Relaxed structures: AuSb2

Films of AuSb2 with (001) faces were cut to different thicknesses. Each has the bulk's composition, and bare surfaces. The in-plane lattice was held at the bulk's, and all atoms relaxed.

The (001) surface of AuSb2 (Pa-3), 6.7 Å film, relaxed in PBEsol (Quantum ESPRESSO):
12
Lattice="6.6748 0 0 0 6.6748 0 0 0 18.0041" pbc="T T F"
Sb 5.746 2.432 6.544
Sb 4.266 5.769 6.544
Au 6.611 0.05 7.503
Au 3.401 3.388 7.503
Sb 2.512 0.856 7.922
Sb 0.825 4.193 7.922
Sb 5.85 0.856 10.083
Sb 4.163 4.193 10.083
Au 3.274 0.05 10.501
Au 0.064 3.388 10.501
Sb 2.409 2.432 11.46
Sb 0.929 5.769 11.46

The (001) surface of AuSb2 (Pa-3), 10.0 Å film, relaxed in PBEsol (Quantum ESPRESSO):
18
Lattice="6.6748 0 0 0 6.6748 0 0 0 21.34" pbc="T T F"
Sb 5.698 1.854 6.634
Sb 4.314 5.192 6.634
Au 3.353 2.822 7.59
Au 6.659 6.159 7.59
Sb 2.534 0.298 8.022
Sb 0.804 3.635 8.022
Sb 5.816 0.855 9.9
Sb 4.196 4.193 9.9
Au 3.337 0 10.67
Au 0 3.337 10.67
Sb 2.479 2.482 11.44
Sb 0.859 5.819 11.44
Sb 5.871 3.039 13.318
Sb 4.141 6.377 13.318
Au 0.016 0.515 13.75
Au 3.321 3.853 13.75
Sb 2.361 1.483 14.706
Sb 0.976 4.82 14.706

The (001) surface of AuSb2 (Pa-3), 13.3 Å film, relaxed in PBEsol (Quantum ESPRESSO):
24
Lattice="6.6748 0 0 0 6.6748 0 0 0 24.6759" pbc="T T F"
Sb 5.738 2.159 6.56
Sb 4.275 5.497 6.56
Au 3.379 3.108 7.532
Au 6.633 6.445 7.532
Sb 2.522 0.587 8.019
Sb 0.815 3.924 8.019
Sb 5.718 1.15 9.847
Sb 4.294 4.487 9.847
Au 3.261 0.226 10.71
Au 0.077 3.563 10.71
Sb 2.594 2.782 11.455
Sb 0.743 6.12 11.455
Sb 5.932 2.782 13.221
Sb 4.081 6.12 13.221
Au 6.598 0.226 13.966
Au 3.414 3.563 13.966
Sb 2.381 1.15 14.829
Sb 0.957 4.487 14.829
Sb 5.86 0.587 16.657
Sb 4.152 3.924 16.657
Au 0.041 3.108 17.144
Au 3.296 6.445 17.144
Sb 2.4 2.159 18.116
Sb 0.937 5.497 18.116
